Relaxed structures: HfZrTiSnS8

In HfZrTiSnS8, every Sn atom was replaced by V, W or Pt. Each began in the structure of HfZrTiSnS8, and the atoms and the lattice relaxed within its symmetry.

HfZrTiSnS8 (P2/m), relaxed in r2SCAN+rVV10 (VASP):
{"group": "P2/m", "cell": {"a": 6.255, "b": 3.595, "c": 11.718, "beta": 90.59}, "sites": [["Hf", "1c", 0, 0, 0.5], ["S", "2m", 0.3335, 0, 0.3744], ["S", "2m", 0.3434, 0, 0.8824], ["S", "2n", 0.1613, 0.5, 0.626], ["S", "2n", 0.1825, 0.5, 0.1214], ["Sn", "1h", 0.5, 0.5, 0.5], ["Ti", "1e", 0.5, 0.5, 0], ["Zr", "1a", 0, 0, 0]]}

HfZrTiVS8 (P2/m), spin-polarized, relaxed in rev-vdW-DF2 (VASP):
{"group": "P2/m", "cell": {"a": 6.041, "b": 3.481, "c": 11.409, "beta": 90.07}, "sites": [["Hf", "1c", 0, 0, 0.5], ["S", "2m", 0.3465, 0, 0.1257], ["S", "2m", 0.3499, 0, 0.6224], ["S", "2n", 0.1801, 0.5, 0.8697], ["S", "2n", 0.1804, 0.5, 0.3722], ["Ti", "1e", 0.5, 0.5, 0], ["V", "1h", 0.5, 0.5, 0.5], ["Zr", "1a", 0, 0, 0]]}

HfZrTiWS8 (P2/m), unstable to distortion according to a learned potential, relaxed in rev-vdW-DF2 (VASP):
{"group": "P2/m", "cell": {"a": 6.004, "b": 3.454, "c": 11.545, "beta": 90.34}, "sites": [["Hf", "1c", 0, 0, 0.5], ["S", "2m", 0.3453, 0, 0.628], ["S", "2m", 0.3473, 0, 0.1253], ["S", "2n", 0.1768, 0.5, 0.3693], ["S", "2n", 0.1789, 0.5, 0.8702], ["Ti", "1e", 0.5, 0.5, 0], ["W", "1h", 0.5, 0.5, 0.5], ["Zr", "1a", 0, 0, 0]]}

HfZrTiPtS8 (P2/m), relaxed in r2SCAN+rVV10 (VASP):
{"group": "P2/m", "cell": {"a": 6.065, "b": 3.568, "c": 11.553, "beta": 90.72}, "sites": [["Hf", "1c", 0, 0, 0.5], ["Pt", "1h", 0.5, 0.5, 0.5], ["S", "2m", 0.3443, 0, 0.879], ["S", "2m", 0.3523, 0, 0.3817], ["S", "2n", 0.1795, 0.5, 0.6249], ["S", "2n", 0.1811, 0.5, 0.1267], ["Ti", "1e", 0.5, 0.5, 0], ["Zr", "1a", 0, 0, 0]]}

HfZrTiPtS8 (P2/m), relaxed in rev-vdW-DF2 (VASP):
{"group": "P2/m", "cell": {"a": 6.031, "b": 3.562, "c": 11.433, "beta": 90.87}, "sites": [["Hf", "1c", 0, 0, 0.5], ["Pt", "1h", 0.5, 0.5, 0.5], ["S", "2m", 0.344, 0, 0.8768], ["S", "2m", 0.3518, 0, 0.3783], ["S", "2n", 0.1787, 0.5, 0.6284], ["S", "2n", 0.1812, 0.5, 0.1296], ["Ti", "1e", 0.5, 0.5, 0], ["Zr", "1a", 0, 0, 0]]}

HfZrTiVS8 (P2/m), held on the lattice of HfZrTiSnS8, spin-polarized, relaxed in r2SCAN+rVV10 (VASP):
{"group": "P2/m", "cell": {"a": 6.255, "b": 3.595, "c": 11.718, "beta": 90.58}, "sites": [["Hf", "1c", 0, 0, 0.5], ["S", "2m", 0.3438, 0, 0.882], ["S", "2m", 0.3461, 0, 0.3857], ["S", "2n", 0.1799, 0.5, 0.6196], ["S", "2n", 0.1826, 0.5, 0.1217], ["Ti", "1e", 0.5, 0.5, 0], ["V", "1h", 0.5, 0.5, 0.5], ["Zr", "1a", 0, 0, 0]]}

HfZrTiVS8 (P2/m), held on the lattice of HfZrTiSnS8, spin-polarized, relaxed in rev-vdW-DF2 (VASP):
{"group": "P2/m", "cell": {"a": 6.248, "b": 3.59, "c": 11.585, "beta": 90.75}, "sites": [["Hf", "1c", 0, 0, 0.5], ["S", "2m", 0.3431, 0, 0.8798], ["S", "2m", 0.3466, 0, 0.3835], ["S", "2n", 0.1827, 0.5, 0.6218], ["S", "2n", 0.1833, 0.5, 0.1241], ["Ti", "1e", 0.5, 0.5, 0], ["V", "1h", 0.5, 0.5, 0.5], ["Zr", "1a", 0, 0, 0]]}
